Relaxed structures from a DFT study of interstitial Na in GeSe (Pnma)

They can include metastable forms and reference structures, such as a clean host or a free molecule. Learned potentials proposed many of the starting structures, and made any amorphous part.

A periodic cell (Ge24NaSe24, charge +1), relaxed in r2SCAN+rVV10:
49
Lattice="0 -3.7969 -9.0978 0 -11.3908 0 -10.9665 0 -4.5489" pbc="T T T"
Ge -9.79 -14.252 -13.061
Ge -9.777 -10.434 -13.096
Se -9.251 -8.512 -11.507
Se -9.238 -4.754 -11.464
Se -9.369 -12.328 -11.404
Ge -6.791 -8.531 -10.78
Ge -6.764 -4.677 -10.806
Ge -6.98 -12.275 -10.552
Ge -1.329 -12.352 -9.463
Ge -1.346 -8.51 -9.486
Ge -1.367 -4.829 -9.439
Se -7.17 -6.618 -9.155
Se -7.243 -2.84 -9.055
Se -3.846 -12.367 -9.038
Se -7.349 -10.355 -9.04
Se -3.85 -8.598 -9.039
Se -3.889 -4.788 -9.044
Ge -9.693 -6.57 -8.682
Ge -9.778 -2.844 -8.595
Ge -9.879 -10.451 -8.549
Ge -4.214 -2.892 -7.378
Ge -4.115 -10.484 -7.33
Ge -4.169 -6.712 -7.34
Se -9.538 -8.479 -6.969
Se -9.435 -12.367 -6.905
Se -1.641 -6.621 -6.856
Se -9.381 -4.717 -6.943
Se -1.598 -10.491 -6.838
Se -1.72 -2.878 -6.774
Ge -7.114 -8.496 -6.546
Ge -6.925 -12.322 -6.425
Ge -6.888 -4.677 -6.403
Ge -0.857 -8.542 -5.333
Ge -1.256 -12.37 -5.127
Ge -1.304 -4.761 -5.119
Se -7.405 -10.441 -4.814
Se -7.371 -6.576 -4.79
Se -7.113 -2.808 -4.689
Se -3.702 -12.368 -4.452
Se -3.216 -8.58 -4.409
Se -3.734 -4.79 -4.446
Ge -9.559 -2.821 -4.106
Na -5.769 -8.538 -3.895
Ge -3.854 -10.495 -2.771
Ge -4.093 -2.884 -2.789
Ge -3.831 -6.681 -2.749
Se -1.483 -6.617 -2.054
Se -1.651 -2.867 -2.106
Se -1.518 -10.506 -2.043

A periodic cell (Ge24NaSe24, charge -1), relaxed in r2SCAN+rVV10:
49
Lattice="0 -3.7969 -9.0978 0 -11.3908 0 -10.9665 0 -4.5489" pbc="T T T"
Se -9.307 -8.49 -11.722
Se -9.384 -12.292 -11.631
Se -9.342 -4.654 -11.473
Ge -6.828 -8.452 -10.875
Ge -6.93 -4.655 -10.821
Ge -6.869 -12.278 -10.722
Ge -1.476 -8.668 -9.629
Ge -1.526 -12.436 -9.523
Ge -1.483 -4.916 -9.499
Se -7.223 -10.327 -9.169
Se -7.356 -6.608 -9.216
Se -4.019 -12.513 -9.085
Se -7.282 -2.768 -9.079
Se -3.929 -8.655 -8.957
Se -3.953 -4.993 -8.81
Ge -9.775 -6.505 -8.584
Ge -9.635 -10.413 -8.396
Ge -9.709 -2.755 -8.317
Ge -4.104 -10.652 -7.362
Ge -4.214 -2.976 -7.289
Se -1.587 -10.629 -7.188
Ge -4.084 -6.917 -7.102
Se -9.32 -8.428 -6.864
Se -1.65 -3.014 -6.894
Se -9.181 -12.243 -6.759
Se -1.471 -6.624 -6.731
Se -9.298 -4.464 -6.491
Ge -6.752 -8.428 -6.27
Ge -6.823 -4.566 -6.151
Ge -6.395 -12.236 -5.984
Ge -0.589 -12.469 -5.705
Ge -0.066 -8.209 -5.437
Ge -1.301 -4.745 -5.048
Se -7.2 -6.566 -4.563
Se -3.811 -4.838 -4.571
Se -3.956 -12.371 -4.516
Se -7.168 -10.29 -4.523
Na -1.844 -10.146 -4.528
Se -4.07 -8.595 -4.456
Se -7.045 -2.723 -4.355
Ge -9.737 -6.582 -4.348
Ge -9.599 -2.705 -4.334
Ge -9.675 -10.52 -4.181
Ge -4.231 -2.921 -2.904
Ge -4.573 -10.526 -2.847
Ge -4.264 -6.72 -2.847
Se -1.795 -6.777 -2.175
Se -1.758 -2.924 -2.196
Se -2.047 -10.644 -1.959

A periodic cell (Ge24NaSe24, atomic moments summing to 0.5 μB), relaxed in r2SCAN+rVV10:
49
Lattice="0 -3.7969 -9.0978 0 -11.3908 0 -10.9665 0 -4.5489" pbc="T T T"
Ge -9.803 -14.271 -13.066
Ge -9.792 -10.445 -13.1
Se -9.239 -8.51 -11.497
Se -9.234 -4.762 -11.458
Se -9.378 -12.342 -11.418
Ge -6.757 -8.564 -10.808
Ge -6.763 -4.686 -10.81
Ge -6.966 -12.301 -10.592
Ge -1.348 -8.493 -9.451
Ge -1.326 -12.343 -9.427
Ge -1.376 -4.828 -9.423
Se -7.155 -6.647 -9.153
Se -3.867 -12.332 -9.052
Se -7.367 -10.387 -9.064
Se -3.905 -4.776 -9.065
Se -3.866 -8.583 -9.035
Se -7.247 -2.838 -9.044
Ge -9.7 -6.582 -8.696
Ge -9.786 -2.861 -8.579
Ge -9.914 -10.468 -8.549
Ge -4.238 -2.866 -7.395
Ge -4.16 -10.462 -7.304
Ge -4.194 -6.695 -7.332
Se -9.548 -8.479 -6.982
Se -9.447 -12.379 -6.903
Se -1.624 -10.471 -6.873
Se -9.38 -4.719 -6.922
Se -1.644 -6.613 -6.839
Se -1.739 -2.879 -6.798
Ge -7.105 -8.518 -6.611
Ge -6.935 -12.342 -6.432
Ge -6.881 -4.695 -6.411
Ge -0.815 -8.511 -5.34
Ge -1.259 -12.343 -5.164
Ge -1.299 -4.746 -5.123
Se -7.419 -10.449 -4.832
Se -7.375 -6.605 -4.815
Se -7.079 -2.821 -4.671
Se -3.696 -12.334 -4.458
Se -3.719 -4.793 -4.434
Se -3.172 -8.559 -4.339
Ge -9.531 -2.839 -4.112
Na -5.748 -8.549 -3.935
Ge -4.069 -2.865 -2.805
Ge -3.846 -10.483 -2.716
Ge -3.842 -6.652 -2.674
Se -1.631 -2.863 -2.098
Se -1.495 -10.515 -2.035
Se -1.471 -6.605 -2.016

A periodic cell (Ge24NaSe24, charge -1), relaxed in r2SCAN+rVV10:
49
Lattice="0 -3.7969 -9.0978 0 -11.3908 0 -10.9665 0 -4.5489" pbc="T T T"
Ge -9.934 -14.139 -12.998
Ge -9.971 -10.387 -13.007
Se -9.366 -12.272 -11.48
Se -9.429 -8.372 -11.467
Se -9.195 -4.65 -11.424
Ge -6.962 -8.451 -10.878
Ge -6.647 -4.585 -10.801
Ge -5.594 -11.827 -9.694
Ge -1.506 -8.676 -9.612
Ge -1.372 -4.926 -9.634
Se -7.128 -6.506 -9.201
Se -7.511 -10.12 -9.098
Se -3.979 -8.751 -9.053
Se -6.9 -2.678 -9.08
Se -3.199 -12.699 -8.957
Se -3.83 -4.891 -8.96
Ge -9.676 -6.396 -8.843
Ge -9.486 -2.665 -8.796
Ge -9.968 -10.339 -8.632
Ge -4.457 -10.915 -7.575
Ge -4.181 -6.851 -7.348
Ge -3.912 -3.037 -7.18
Se -9.563 -8.362 -7.059
Se -9.415 -4.578 -7.082
Se -9.435 -12.288 -6.988
Se -1.603 -10.456 -6.691
Se -1.701 -6.753 -6.722
Se -1.471 -3.047 -6.64
Ge -7.094 -8.421 -6.465
Ge -6.985 -12.268 -6.434
Ge -6.951 -4.65 -6.427
Ge -1.197 -12.351 -5.099
Ge -1.354 -8.639 -5.062
Se -7.521 -10.381 -4.852
Ge -1.464 -4.928 -4.917
Se -7.445 -6.507 -4.747
Se -3.98 -4.79 -4.675
Se -7.178 -2.754 -4.705
Se -3.742 -12.403 -4.514
Se -3.898 -8.646 -4.467
Ge -9.636 -2.698 -4.063
Na -6.656 -8.611 -3.038
Ge -4.249 -2.924 -2.944
Ge -4.037 -10.552 -2.802
Ge -4.211 -6.726 -2.796
Se -1.54 -10.596 -2.257
Se -1.749 -6.723 -2.243
Se -1.792 -2.986 -2.218
Ge -0.765 -8.644 -0.764

A periodic cell (Ge24NaSe24, charge +1), relaxed in HSE06:
49
Lattice="0 -3.7969 -9.0978 0 -11.3908 0 -10.9665 0 -4.5489" pbc="T T T"
Ge -9.792 -14.255 -13.05
Ge -9.781 -10.428 -13.088
Se -9.259 -8.491 -11.51
Se -9.246 -4.758 -11.454
Se -9.385 -12.328 -11.395
Ge -6.805 -8.533 -10.768
Ge -6.785 -4.665 -10.79
Ge -6.998 -12.266 -10.54
Ge -1.332 -12.365 -9.479
Ge -1.341 -8.505 -9.486
Ge -1.37 -4.837 -9.447
Se -7.182 -6.613 -9.154
Se -3.826 -12.358 -9.031
Se -7.355 -10.351 -9.024
Se -3.835 -8.607 -9.047
Se -3.88 -4.799 -9.042
Se -7.258 -2.83 -9.041
Ge -9.692 -6.56 -8.676
Ge -9.772 -2.846 -8.581
Ge -9.858 -10.453 -8.541
Ge -4.148 -6.727 -7.35
Ge -4.193 -2.892 -7.386
Ge -4.101 -10.481 -7.33
Se -9.553 -8.472 -6.973
Se -9.437 -12.365 -6.903
Se -1.634 -6.609 -6.855
Se -9.386 -4.721 -6.933
Se -1.588 -10.506 -6.845
Se -1.707 -2.875 -6.791
Ge -7.136 -8.486 -6.549
Ge -6.935 -12.327 -6.423
Ge -6.898 -4.669 -6.4
Ge -0.877 -8.545 -5.35
Ge -1.259 -12.383 -5.134
Ge -1.306 -4.75 -5.13
Se -7.432 -10.437 -4.835
Se -7.394 -6.577 -4.803
Se -7.117 -2.803 -4.685
Se -3.688 -12.368 -4.453
Se -3.218 -8.583 -4.403
Se -3.721 -4.81 -4.443
Ge -9.568 -2.806 -4.112
Na -5.78 -8.537 -3.886
Ge -3.834 -10.5 -2.77
Ge -4.081 -2.891 -2.801
Ge -3.808 -6.688 -2.747
Se -1.492 -10.523 -2.056
Se -1.466 -6.614 -2.054
Se -1.646 -2.872 -2.113

A periodic cell (Ge24NaSe24, net moment 1 μB), relaxed in HSE06:
49
Lattice="0 -3.7969 -9.0978 0 -11.3908 0 -10.9665 0 -4.5489" pbc="T T T"
Ge -9.797 -14.259 -13.06
Ge -9.797 -10.439 -13.108
Se -9.251 -8.51 -11.506
Se -9.242 -4.759 -11.458
Se -9.393 -12.324 -11.417
Ge -6.785 -8.541 -10.798
Ge -6.779 -4.693 -10.808
Ge -6.997 -12.3 -10.564
Ge -1.349 -8.506 -9.462
Ge -1.333 -12.338 -9.432
Ge -1.381 -4.831 -9.434
Se -3.857 -12.348 -9.055
Se -7.364 -10.366 -9.06
Se -7.163 -6.631 -9.145
Se -3.903 -4.784 -9.07
Se -3.856 -8.571 -9.036
Se -7.251 -2.855 -9.044
Ge -9.686 -6.586 -8.683
Ge -9.773 -2.849 -8.572
Ge -9.888 -10.466 -8.542
Ge -4.218 -2.877 -7.402
Ge -4.125 -10.469 -7.322
Ge -4.182 -6.694 -7.329
Se -9.556 -8.485 -6.977
Se -9.438 -12.37 -6.896
Se -1.605 -10.479 -6.864
Se -9.376 -4.719 -6.928
Se -1.644 -6.623 -6.838
Se -1.732 -2.873 -6.79
Ge -7.119 -8.5 -6.603
Ge -6.929 -12.349 -6.433
Ge -6.889 -4.687 -6.403
Ge -0.831 -8.521 -5.343
Ge -1.267 -12.345 -5.16
Ge -1.307 -4.754 -5.133
Se -7.438 -10.447 -4.85
Se -7.391 -6.597 -4.813
Se -7.095 -2.817 -4.662
Se -3.696 -12.352 -4.47
Se -3.716 -4.791 -4.436
Se -3.177 -8.565 -4.343
Ge -9.547 -2.833 -4.109
Na -5.755 -8.55 -3.928
Ge -4.074 -2.869 -2.801
Ge -3.826 -10.5 -2.729
Ge -3.808 -6.652 -2.687
Se -1.639 -2.874 -2.101
Se -1.484 -10.512 -2.028
Se -1.447 -6.613 -2.023

A periodic cell (Ge24NaSe24, charge -1), relaxed in HSE06:
49
Lattice="0 -3.7969 -9.0978 0 -11.3908 0 -10.9665 0 -4.5489" pbc="T T T"
Se -9.308 -8.481 -11.73
Se -9.386 -12.292 -11.619
Se -9.336 -4.65 -11.455
Ge -6.835 -8.458 -10.883
Ge -6.936 -4.661 -10.81
Ge -6.878 -12.288 -10.719
Ge -1.477 -8.676 -9.64
Ge -1.534 -12.458 -9.545
Ge -1.487 -4.915 -9.5
Se -7.222 -10.33 -9.17
Se -7.355 -6.62 -9.231
Se -4.016 -12.51 -9.095
Se -7.271 -2.773 -9.067
Se -3.915 -8.663 -8.951
Se -3.938 -5 -8.791
Ge -9.758 -6.474 -8.601
Ge -9.615 -10.436 -8.394
Ge -9.686 -2.771 -8.288
Ge -4.082 -10.653 -7.365
Ge -4.207 -2.965 -7.303
Se -1.57 -10.652 -7.221
Ge -4.052 -6.922 -7.088
Se -9.335 -8.432 -6.876
Se -1.658 -3.013 -6.933
Se -1.464 -6.616 -6.762
Se -9.147 -12.248 -6.741
Se -9.281 -4.451 -6.451
Ge -6.816 -8.43 -6.267
Ge -6.816 -4.566 -6.119
Ge -6.394 -12.238 -5.951
Ge -0.626 -12.478 -5.737
Ge -0.054 -8.174 -5.449
Ge -1.321 -4.737 -5.081
Na -1.836 -10.112 -4.559
Se -7.209 -6.573 -4.556
Se -3.82 -4.834 -4.59
Se -3.96 -12.359 -4.507
Se -7.184 -10.292 -4.512
Se -4.115 -8.595 -4.438
Ge -9.734 -6.586 -4.321
Ge -9.576 -2.697 -4.34
Se -7.026 -2.717 -4.329
Ge -9.671 -10.517 -4.162
Ge -4.236 -2.926 -2.913
Ge -4.568 -10.514 -2.831
Ge -4.274 -6.705 -2.844
Se -1.812 -6.783 -2.182
Se -1.776 -2.929 -2.186
Se -2.059 -10.657 -1.979

A periodic cell (Ge24NaSe24, charge -1), relaxed in HSE06:
49
Lattice="0 -3.7969 -9.0978 0 -11.3908 0 -10.9665 0 -4.5489" pbc="T T T"
Ge -9.916 -14.153 -12.972
Ge -9.981 -10.412 -12.943
Se -9.292 -12.299 -11.447
Se -9.398 -8.392 -11.415
Se -9.23 -4.673 -11.405
Ge -6.939 -8.473 -10.773
Ge -6.718 -4.574 -10.752
Ge -5.89 -11.87 -9.759
Ge -1.485 -8.649 -9.554
Ge -1.315 -4.901 -9.614
Se -7.144 -6.506 -9.152
Se -3.28 -12.626 -9.119
Se -3.991 -8.718 -9.129
Se -3.808 -4.887 -9.067
Se -6.985 -2.742 -8.959
Se -7.555 -10.109 -8.946
Ge -9.694 -6.445 -8.769
Ge -9.549 -2.738 -8.755
Ge -10.028 -10.366 -8.577
Ge -4.66 -10.923 -7.746
Ge -4.217 -6.83 -7.425
Ge -3.988 -2.964 -7.413
Se -9.484 -12.331 -6.977
Se -9.578 -8.383 -7.024
Se -9.398 -4.612 -7.03
Se -1.732 -6.716 -6.788
Se -1.63 -10.469 -6.735
Se -1.571 -3.007 -6.724
Ge -7.039 -12.303 -6.45
Ge -7.123 -8.424 -6.463
Ge -6.93 -4.66 -6.407
Ge -1.179 -12.345 -5.164
Ge -1.267 -8.614 -5.157
Ge -1.43 -4.873 -5.016
Se -7.539 -10.42 -4.876
Se -7.501 -6.495 -4.754
Se -7.175 -2.761 -4.695
Se -3.681 -12.406 -4.492
Se -3.895 -4.818 -4.493
Se -3.744 -8.618 -4.435
Ge -9.617 -2.743 -4.035
Na -6.549 -8.587 -3.22
Ge -3.964 -10.551 -2.792
Ge -4.154 -2.874 -2.84
Ge -4.009 -6.71 -2.74
Se -1.491 -10.576 -2.254
Se -1.564 -6.66 -2.245
Se -1.701 -2.98 -2.181
Ge -0.828 -8.631 -0.714

A periodic cell (Ge24NaSe24, charge +1), relaxed in DD-RSH-CAM:
49
Lattice="0 -3.7969 -9.0978 0 -11.3908 0 -10.9665 0 -4.5489" pbc="T T T"
Ge -9.802 -14.256 -13.051
Ge -9.792 -10.429 -13.09
Se -9.258 -8.493 -11.507
Se -9.243 -4.76 -11.453
Se -9.387 -12.329 -11.391
Ge -6.793 -8.531 -10.767
Ge -6.773 -4.666 -10.79
Ge -6.992 -12.265 -10.535
Ge -1.322 -12.364 -9.475
Ge -1.333 -8.506 -9.484
Ge -1.361 -4.837 -9.443
Se -3.836 -8.608 -9.051
Se -7.182 -6.612 -9.149
Se -3.827 -12.36 -9.038
Se -7.357 -10.347 -9.019
Se -3.882 -4.799 -9.048
Se -7.257 -2.833 -9.036
Ge -9.702 -6.56 -8.678
Ge -9.783 -2.846 -8.581
Ge -9.871 -10.452 -8.542
Ge -4.159 -6.727 -7.351
Ge -4.203 -2.894 -7.388
Ge -4.11 -10.484 -7.331
Se -9.555 -8.471 -6.972
Se -9.438 -12.364 -6.9
Se -1.634 -6.609 -6.858
Se -9.386 -4.721 -6.931
Se -1.586 -10.504 -6.847
Se -1.708 -2.875 -6.792
Ge -7.131 -8.484 -6.554
Ge -6.926 -12.326 -6.424
Ge -6.888 -4.669 -6.399
Ge -0.862 -8.543 -5.349
Ge -1.249 -12.382 -5.133
Ge -1.297 -4.751 -5.128
Se -7.432 -10.435 -4.833
Se -7.395 -6.577 -4.8
Se -7.112 -2.802 -4.679
Se -3.689 -12.369 -4.458
Se -3.216 -8.583 -4.406
Se -3.723 -4.81 -4.447
Ge -9.574 -2.807 -4.116
Na -5.78 -8.537 -3.89
Ge -3.84 -10.502 -2.769
Ge -4.091 -2.892 -2.802
Ge -3.812 -6.687 -2.745
Se -1.492 -10.523 -2.056
Se -1.463 -6.615 -2.055
Se -1.648 -2.872 -2.114

A periodic cell (Ge24NaSe24, net moment 1 μB), relaxed in DD-RSH-CAM:
49
Lattice="0 -3.7969 -9.0978 0 -11.3908 0 -10.9665 0 -4.5489" pbc="T T T"
Ge -9.807 -14.261 -13.06
Ge -9.804 -10.44 -13.107
Se -9.249 -8.508 -11.507
Se -9.24 -4.761 -11.456
Se -9.396 -12.324 -11.41
Ge -6.77 -8.54 -10.799
Ge -6.766 -4.69 -10.812
Ge -6.99 -12.3 -10.562
Ge -1.341 -8.506 -9.462
Ge -1.324 -12.339 -9.432
Ge -1.372 -4.832 -9.429
Se -3.857 -12.349 -9.058
Se -7.367 -10.363 -9.055
Se -7.164 -6.629 -9.141
Se -3.903 -4.785 -9.074
Se -3.856 -8.573 -9.04
Se -7.252 -2.857 -9.039
Ge -9.696 -6.586 -8.685
Ge -9.784 -2.848 -8.572
Ge -9.902 -10.463 -8.538
Ge -4.23 -2.879 -7.4
Ge -4.135 -10.468 -7.318
Ge -4.192 -6.695 -7.327
Se -9.552 -8.48 -6.975
Se -9.441 -12.369 -6.892
Se -1.602 -10.48 -6.866
Se -9.375 -4.72 -6.927
Se -1.644 -6.622 -6.845
Se -1.732 -2.874 -6.793
Ge -7.107 -8.501 -6.609
Ge -6.922 -12.348 -6.437
Ge -6.879 -4.686 -6.402
Ge -0.821 -8.52 -5.347
Ge -1.256 -12.347 -5.158
Ge -1.298 -4.754 -5.132
Se -7.439 -10.447 -4.848
Se -7.39 -6.599 -4.81
Se -7.092 -2.815 -4.658
Se -3.695 -12.354 -4.474
Se -3.717 -4.791 -4.441
Se -3.176 -8.564 -4.344
Ge -9.553 -2.83 -4.115
Na -5.754 -8.551 -3.932
Ge -4.083 -2.87 -2.8
Ge -3.836 -10.503 -2.727
Ge -3.817 -6.649 -2.681
Se -1.639 -2.873 -2.104
Se -1.488 -10.515 -2.027
Se -1.446 -6.613 -2.025

A periodic cell (Ge24NaSe24, charge -1), relaxed in DD-RSH-CAM:
49
Lattice="0 -3.7969 -9.0978 0 -11.3908 0 -10.9665 0 -4.5489" pbc="T T T"
Se -9.302 -8.479 -11.725
Se -9.379 -12.29 -11.624
Se -9.334 -4.659 -11.46
Ge -6.816 -8.451 -10.883
Ge -6.927 -4.661 -10.81
Ge -6.858 -12.281 -10.72
Ge -1.471 -8.678 -9.634
Ge -1.527 -12.454 -9.536
Ge -1.475 -4.914 -9.493
Se -7.217 -10.324 -9.167
Se -7.345 -6.612 -9.216
Se -4.018 -12.51 -9.098
Se -7.273 -2.771 -9.067
Se -3.923 -8.661 -8.959
Se -3.938 -4.999 -8.79
Ge -9.752 -6.47 -8.588
Ge -9.622 -10.428 -8.397
Ge -9.7 -2.771 -8.3
Ge -4.099 -10.651 -7.369
Ge -4.218 -2.965 -7.297
Se -1.575 -10.642 -7.213
Ge -4.076 -6.924 -7.086
Se -9.334 -8.426 -6.863
Se -1.656 -3.009 -6.924
Se -1.471 -6.621 -6.761
Se -9.159 -12.25 -6.742
Se -9.282 -4.464 -6.466
Ge -6.795 -8.429 -6.271
Ge -6.802 -4.572 -6.126
Ge -6.384 -12.241 -5.959
Ge -0.607 -12.475 -5.723
Ge -0.065 -8.184 -5.455
Ge -1.308 -4.74 -5.075
Na -1.848 -10.119 -4.552
Se -7.21 -6.572 -4.556
Se -3.817 -4.838 -4.591
Se -3.962 -12.36 -4.512
Se -7.184 -10.296 -4.517
Se -4.116 -8.595 -4.452
Ge -9.743 -6.582 -4.327
Ge -9.583 -2.7 -4.343
Se -7.025 -2.723 -4.331
Ge -9.681 -10.518 -4.168
Ge -4.244 -2.929 -2.915
Ge -4.585 -10.513 -2.834
Ge -4.281 -6.711 -2.843
Se -1.809 -6.783 -2.182
Se -1.77 -2.928 -2.188
Se -2.063 -10.656 -1.973

A periodic cell (Ge24NaSe24, charge -1), relaxed in DD-RSH-CAM:
49
Lattice="0 -3.7969 -9.0978 0 -11.3908 0 -10.9665 0 -4.5489" pbc="T T T"
Ge -9.957 -14.163 -12.96
Ge -10.015 -10.401 -12.926
Se -9.34 -12.301 -11.425
Se -9.384 -8.385 -11.398
Se -9.204 -4.672 -11.403
Ge -6.912 -8.496 -10.761
Ge -6.671 -4.584 -10.747
Ge -5.847 -11.868 -9.738
Ge -1.485 -8.641 -9.574
Ge -1.308 -4.906 -9.622
Se -3.26 -12.643 -9.121
Se -3.988 -8.726 -9.11
Se -7.13 -6.518 -9.149
Se -3.81 -4.892 -9.061
Se -7.552 -10.123 -8.933
Se -6.951 -2.738 -8.939
Ge -9.692 -6.439 -8.787
Ge -9.53 -2.742 -8.763
Ge -10.033 -10.366 -8.6
Ge -4.585 -10.931 -7.71
Ge -4.229 -6.824 -7.408
Ge -3.973 -2.979 -7.388
Se -9.503 -12.335 -6.98
Se -9.574 -8.38 -7.041
Se -9.396 -4.61 -7.032
Se -1.619 -10.456 -6.755
Se -1.731 -6.711 -6.789
Se -1.55 -3.02 -6.714
Ge -7.052 -12.283 -6.463
Ge -7.113 -8.429 -6.47
Ge -6.919 -4.673 -6.4
Ge -1.151 -12.337 -5.171
Ge -1.268 -8.603 -5.156
Ge -1.433 -4.881 -4.988
Se -7.573 -10.403 -4.878
Se -7.512 -6.507 -4.747
Se -7.169 -2.761 -4.7
Se -3.684 -12.4 -4.513
Se -3.929 -4.808 -4.533
Se -3.756 -8.612 -4.444
Ge -9.606 -2.747 -4.032
Na -6.614 -8.601 -3.176
Ge -4.201 -2.855 -2.87
Ge -3.972 -10.541 -2.791
Ge -4.044 -6.686 -2.767
Se -1.49 -10.578 -2.263
Se -1.579 -6.663 -2.263
Se -1.735 -2.975 -2.199
Ge -0.804 -8.624 -0.73
